Relaxed structures: PtZrTiS6

Biaxial strain was applied to a sheet of PtZrTiS6 in its plane. Positive strain is tensile. Only the atoms relaxed in the strained cells.

A sheet of PtZrTiS6, relaxed in r2SCAN (VASP):
9
Lattice="6.0514 0 0 -3.0257 5.2407 0 0 0 15.8621" pbc="T T F"
S -0.897 1.759 6.507
S 1.951 3.585 6.507
S -1.054 5.138 6.507
Ti 0 0 7.931
Zr 3.026 1.747 7.931
Pt 0 3.494 7.931
S 0.897 1.759 9.355
S -1.951 3.585 9.355
S 1.054 5.138 9.355

A sheet of PtZrTiS6, +0.75% biaxial strain in its plane, relaxed in r2SCAN (VASP):
9
Lattice="6.0968 0 0 -3.0484 5.28 0 0 0 15.8621" pbc="T T F"
S -0.903 1.774 6.521
S 1.963 3.611 6.521
S -1.06 5.175 6.521
Ti 0 0 7.931
Zr 3.048 1.76 7.931
Pt 0 3.52 7.931
S 0.903 1.774 9.341
S -1.963 3.611 9.341
S 1.06 5.175 9.341

A sheet of PtZrTiS6, +0.75% biaxial strain in its plane, relaxed in PBE (VASP):
9
Lattice="6.0892 0 0 -3.0446 5.2734 0 0 0 15.8621" pbc="T T F"
S -0.903 1.768 6.505
S 1.966 3.607 6.505
S -1.062 5.172 6.505
Ti 0 0 7.931
Zr 3.045 1.758 7.931
Pt 0 3.516 7.931
S 0.903 1.768 9.357
S -1.966 3.607 9.357
S 1.062 5.172 9.357

A sheet of PtZrTiS6, +1.5% biaxial strain in its plane, relaxed in r2SCAN (VASP):
9
Lattice="6.1422 0 0 -3.0711 5.3193 0 0 0 15.8621" pbc="T T F"
S -0.909 1.79 6.535
S 1.975 3.637 6.535
S -1.066 5.211 6.535
Ti 0 0 7.931
Zr 3.071 1.773 7.931
Pt 0 3.546 7.931
S 0.909 1.79 9.327
S -1.975 3.637 9.327
S 1.066 5.211 9.327

A sheet of PtZrTiS6, +1.5% biaxial strain in its plane, relaxed in PBE (VASP):
9
Lattice="6.1345 0 0 -3.0672 5.3126 0 0 0 15.8621" pbc="T T F"
S -0.909 1.783 6.519
S 1.977 3.633 6.519
S -1.068 5.208 6.519
Ti 0 0 7.931
Zr 3.067 1.771 7.931
Pt 0 3.542 7.931
S 0.909 1.783 9.343
S -1.977 3.633 9.343
S 1.068 5.208 9.343

A sheet of PtZrTiS6, +3% biaxial strain in its plane, relaxed in r2SCAN (VASP):
9
Lattice="6.2329 0 0 -3.1165 5.3979 0 0 0 15.8621" pbc="T T F"
S -0.921 1.822 6.562
S 1.999 3.689 6.562
S -1.078 5.284 6.562
Ti 0 0 7.931
Zr 3.116 1.799 7.931
Pt 0 3.599 7.931
S 0.921 1.822 9.3
S -1.999 3.689 9.3
S 1.078 5.284 9.3

A sheet of PtZrTiS6, +3% biaxial strain in its plane, relaxed in PBE (VASP):
9
Lattice="6.2251 0 0 -3.1126 5.3911 0 0 0 15.8621" pbc="T T F"
S -0.921 1.816 6.548
S 2.001 3.685 6.548
S -1.08 5.281 6.548
Ti 0 0 7.931
Zr 3.113 1.797 7.931
Pt 0 3.594 7.931
S 0.921 1.816 9.314
S -2.001 3.685 9.314
S 1.08 5.281 9.314
